Relaxed structures: PdNiGe

In PdNiGe, every Ni atom was replaced by Ir or Pt. Each began in the structure of PdNiGe, and the atoms and the lattice relaxed within its symmetry.

PdNiGe (P4/nmm), relaxed in MS-PBEl (VASP):
{"group": "P4/nmm", "origin": 2, "cell": {"a": 3.586, "c": 6.22}, "sites": [["Ge", "2c", 0.25, 0.25, 0.2458], ["Ni", "2a", 0.25, 0.75, 0], ["Pd", "2c", 0.25, 0.25, 0.6398]]}

PdIrGe (P4/nmm), relaxed in PBEsol (our DFT code):
{"group": "P4/nmm", "origin": 2, "cell": {"a": 3.831, "c": 6.284}, "sites": [["Ge", "2c", 0.25, 0.25, 0.2504], ["Ir", "2a", 0.25, 0.75, 0], ["Pd", "2c", 0.25, 0.25, 0.6301]]}

PdIrGe (P4/nmm), relaxed in LDA (VASP):
{"group": "P4/nmm", "origin": 2, "cell": {"a": 3.816, "c": 6.238}, "sites": [["Ge", "2c", 0.25, 0.25, 0.2517], ["Ir", "2a", 0.25, 0.75, 0], ["Pd", "2c", 0.25, 0.25, 0.6313]]}

PdIrGe (P4/nmm), relaxed in MS-PBEl (VASP):
{"group": "P4/nmm", "origin": 2, "cell": {"a": 3.824, "c": 6.307}, "sites": [["Ge", "2c", 0.25, 0.25, 0.2501], ["Ir", "2a", 0.25, 0.75, 0], ["Pd", "2c", 0.25, 0.25, 0.6281]]}

PdPtGe (P4/nmm), relaxed in LDA (VASP):
{"group": "P4/nmm", "origin": 2, "cell": {"a": 3.809, "c": 6.328}, "sites": [["Ge", "2c", 0.25, 0.25, 0.2633], ["Pd", "2c", 0.25, 0.25, 0.6374], ["Pt", "2a", 0.25, 0.75, 0]]}

PdPtGe (P4/nmm), relaxed in MS-PBEl (VASP):
{"group": "P4/nmm", "origin": 2, "cell": {"a": 3.827, "c": 6.389}, "sites": [["Ge", "2c", 0.25, 0.25, 0.2614], ["Pd", "2c", 0.25, 0.25, 0.6342], ["Pt", "2a", 0.25, 0.75, 0]]}

PdPtGe (P4/nmm), held on the lattice of PdNiGe, relaxed in r2SCAN (our DFT code):
{"group": "P4/nmm", "origin": 2, "cell": {"a": 3.61, "c": 6.214}, "sites": [["Ge", "2c", 0.25, 0.25, 0.2681], ["Pd", "2c", 0.25, 0.25, 0.6357], ["Pt", "2a", 0.25, 0.75, 0]]}

PdPtGe (P4/nmm), held on the lattice of PdNiGe, relaxed in PBEsol (our DFT code):
{"group": "P4/nmm", "origin": 2, "cell": {"a": 3.583, "c": 6.206}, "sites": [["Ge", "2c", 0.25, 0.25, 0.2702], ["Pd", "2c", 0.25, 0.25, 0.6372], ["Pt", "2a", 0.25, 0.75, 0]]}

PdPtGe (P4/nmm), held on the lattice of PdNiGe, relaxed in LDA (VASP):
{"group": "P4/nmm", "origin": 2, "cell": {"a": 3.554, "c": 6.154}, "sites": [["Ge", "2c", 0.25, 0.25, 0.2713], ["Pd", "2c", 0.25, 0.25, 0.6379], ["Pt", "2a", 0.25, 0.75, 0]]}

PdPtGe (P4/nmm), held on the lattice of PdNiGe, relaxed in MS-PBEl (VASP):
{"group": "P4/nmm", "origin": 2, "cell": {"a": 3.586, "c": 6.22}, "sites": [["Ge", "2c", 0.25, 0.25, 0.2691], ["Pd", "2c", 0.25, 0.25, 0.6354], ["Pt", "2a", 0.25, 0.75, 0]]}
